Relaxed structures: Al2B2N3Sb

In Al2B2N3Sb, every Al atom was replaced by Ga or In. Each began in the structure of Al2B2N3Sb, and the atoms and the lattice relaxed within its symmetry.

Ga2B2N3Sb (Amm2), held on the lattice of Al2B2N3Sb, relaxed in PBE (VASP):
{"group": "Amm2", "cell": {"a": 2.917, "b": 7.771, "c": 10.337}, "sites": [["B", "2b", 0.5, 0, 0.0952], ["B", "2b", 0.5, 0, 0.4137], ["Ga", "4d", 0, 0.2337, 0.2661], ["N", "2a", 0, 0, 0.1027], ["N", "4e", 0.5, 0.1702, 0.3699], ["Sb", "2a", 0, 0, 0.6165]]}
